Computed properties of LuHf2Ir3Co3In3 (Imm2)

LuHf2Ir3Co3In3 was derived from ScIrCoIn (F-43m) by replacing Sc by Lu, then replacing 66.7% of the Lu by Hf in an ordered pattern.

How was it computed?
We optimised the atoms and lattice with plane-wave r2SCAN, keeping the symmetry. For comparison we relaxed it with PBEsol.

Computing times, on virtual CPUs of a shared AMD EPYC server
Method | k-points | One run
r2SCAN | 7×7×7 | 5 min on 4 CPUs
PBEsol | 7×7×7 | 3.5 min on 2 CPUs
PBEsol+DMFT (w2dynamics) | 8×8×8 | not given
One run is the wall time to compute the 12-atom cell from scratch, at fixed geometry with those k-points, plus any analysis of its bands, orbitals and charges, which differs between methods. DMFT's k-points and times are for primitive cells, which can have fewer atoms, and one run covers its bands and all the iterations of its loop.

r2SCAN tends to overstate a metal's moments. Bulk LuHf2Ir3Co3In3 was computed with parallel spins. At its relaxed geometry under PBEsol, the lower of two antiparallel starts ends about 20 meV per magnetic atom lower, so the moment, gap and stability given are not the ground state's. That test may not hold for r2SCAN, which finds much larger moments.

Where are the atoms?
The crystal is orthorhombic (Imm2). Its primitive cell in fractional coordinates:
a, b, c = 4.541, 6.425, 7.861 Å; α, β, γ = 114.12°, 73.21°, 90°
Hf 0.9987 0.0011 0.0026
Hf 0.3346 0.6651 0.3307
Lu 0.6667 0.3339 0.6667
Co 0.4962 0.7603 0.0075
Co 0.8371 0.4194 0.3258
Co 0.1667 0.0712 0.6667
In 0.3296 0.169 0.3408
In 0.6667 0.8355 0.6667
In 0.0037 0.4949 0.9925
Ir 0.1667 0.5973 0.6667
Ir 0.4957 0.247 0.0085
Ir 0.8376 0.9052 0.3248

What does the calculation predict?
Formation energy (eV/atom): r2SCAN gives −0.533, PBEsol gives −0.442
Spin moment per atom (μB): r2SCAN gives 0.20, PBEsol gives 0.18
Volume per atom (Å³): r2SCAN gives 16.55, PBEsol gives 16.06

It has no band gap in r2SCAN. Dynamical mean-field theory (PBEsol+DMFT in w2dynamics; U = 7.3 eV and J = 0.88 eV on Co d; no 4f states) describes the paramagnet at 600 K. Such results depend on U and J. The paramagnet is a metal whose quasiparticles are damped, so its mass enhancement is rough. It has a mass enhancement of 2.3 and unscreened d moments of up to 0.7 μB.

What is known of its stability?
At 0 K, r2SCAN finds no imaginary vibration at the zone centre. Its r2SCAN energy of mixing from LuIrCoIn and HfIrCoIn in the F-43m structure is −25 meV/atom.